Relaxed structures: In3GaTe4

Sheets with different numbers of (001) layers were taken from layered In3GaTe4, stacked as in the bulk. Indices refer to the conventional cell of the ordered crystal (Pm). On the hexagonal axes of the simpler crystal in which Ga and In aren't told apart, (001) is of the type {0001}. Each sheet stands free in vacuum, and its atoms and in-plane lattice relaxed.

In3GaTe4 (Pm), relaxed in PBE+D3(BJ) (GPAW):
{"group": "Pm", "cell": {"a": 7.362, "b": 4.251, "c": 8.893, "beta": 106.08}, "sites": [["Ga", "1b", 0.6063, 0.5, 0.332], ["In", "1a", 0.0042, 0, 0.0039], ["In", "1a", 0.1135, 0, 0.3271], ["In", "1b", 0.5043, 0.5, 0.0244], ["Te", "1a", 0.6118, 0, 0.8543], ["Te", "1a", 0.8139, 0, 0.4753], ["Te", "1b", 0.1188, 0.5, 0.8399], ["Te", "1b", 0.3426, 0.5, 0.4895]]}

A sheet of In3GaTe4 (Pm), 1 layer, relaxed in r2SCAN+D3(BJ) (VASP):
8
Lattice="4.2475 0 0 0 7.3637 0 0 0 18.5673" pbc="T T F"
Te 2.124 3.791 6.508
Te 0 7.286 6.649
In 0 2.502 7.896
Ga 2.124 6.11 7.855
In 2.124 6.11 10.483
In 0 2.482 10.659
Te 0 7.325 11.922
Te 2.124 3.728 12.043

A sheet of In3GaTe4 (Pm), 1 layer, relaxed in PBE+D3(BJ) (GPAW):
8
Lattice="4.2368 0 0 0 7.3421 0 0 0 18.5673" pbc="T T F"
Te 2.118 3.772 6.484
Te 0 7.267 6.622
In 0 2.492 7.898
Ga 2.118 6.089 7.854
In 2.118 6.094 10.485
In 0 2.479 10.66
Te 0 7.305 11.946
Te 2.118 3.723 12.067

A sheet of In3GaTe4 (Pm), 2 layers, relaxed in r2SCAN+D3(BJ) (VASP):
16
Lattice="4.2501 0 0 0 7.3676 0 0 0 27.1405" pbc="T T F"
Te 2.125 3.795 6.379
Te 0 7.298 6.524
Ga 2.125 6.115 7.721
In 0 2.511 7.772
In 2.125 6.117 10.349
In 0 2.493 10.536
Te 0 7.334 11.784
Te 2.125 3.739 11.92
Te 2.125 6.254 15.22
Te 0 2.377 15.347
Ga 2.125 1.207 16.56
In 0 4.956 16.595
In 2.125 1.212 19.188
In 0 4.941 19.357
Te 0 2.424 20.628
Te 2.125 6.191 20.737

A sheet of In3GaTe4 (Pm), 2 layers, relaxed in PBE+D3(BJ) (GPAW):
16
Lattice="4.2419 0 0 0 7.3494 0 0 0 27.1405" pbc="T T F"
Te 2.121 3.773 6.475
Te 0 7.277 6.621
Ga 2.121 6.092 7.843
In 0 2.499 7.891
In 2.121 6.098 10.472
In 0 2.487 10.655
Te 0 7.313 11.925
Te 2.121 3.727 12.064
Te 2.121 6.236 15.083
Te 0 2.378 15.2
Ga 2.121 1.21 16.44
In 0 4.944 16.475
In 2.121 1.218 19.07
In 0 4.933 19.236
Te 0 2.422 20.533
Te 2.121 6.184 20.635

A sheet of In3GaTe4 (Pm), 3 layers, relaxed in r2SCAN+D3(BJ) (VASP):
24
Lattice="4.2518 0 0 0 7.371 0 0 0 35.7136" pbc="T T F"
Te 2.126 3.806 6.277
Te 0 7.307 6.426
Ga 2.126 6.124 7.624
In 0 2.52 7.667
In 2.126 6.128 10.25
In 0 2.504 10.43
Te 0 7.348 11.68
Te 2.126 3.747 11.816
Te 2.126 6.262 15.094
Te 0 2.387 15.225
Ga 2.126 1.212 16.43
In 0 4.968 16.47
In 2.126 1.217 19.055
In 0 4.953 19.231
Te 0 2.431 20.488
Te 2.126 6.202 20.612
Te 2.126 1.344 23.898
Te 0 4.836 24.022
Ga 2.126 3.666 25.235
In 0 0.044 25.269
In 2.126 3.67 27.862
In 0 0.029 28.03
Te 0 4.882 29.302
Te 2.126 1.28 29.409

A sheet of In3GaTe4 (Pm), 3 layers, relaxed in PBE+D3(BJ) (GPAW):
24
Lattice="4.2447 0 0 0 7.3534 0 0 0 35.7136" pbc="T T F"
Te 2.122 3.775 6.483
Te 0 7.28 6.628
Ga 2.122 6.096 7.849
In 0 2.499 7.896
In 2.122 6.101 10.479
In 0 2.487 10.66
Te 0 7.317 11.93
Te 2.122 3.728 12.068
Te 2.122 6.237 15.076
Te 0 2.383 15.199
Ga 2.122 1.208 16.428
In 0 4.951 16.47
In 2.122 1.216 19.056
In 0 4.943 19.233
Te 0 2.425 20.511
Te 2.122 6.19 20.635
Te 2.122 1.347 23.652
Te 0 4.841 23.767
In 0 0.054 25.042
Ga 2.122 3.673 25.005
In 2.122 3.68 27.636
In 0 0.043 27.803
Te 0 4.884 29.098
Te 2.122 1.295 29.199
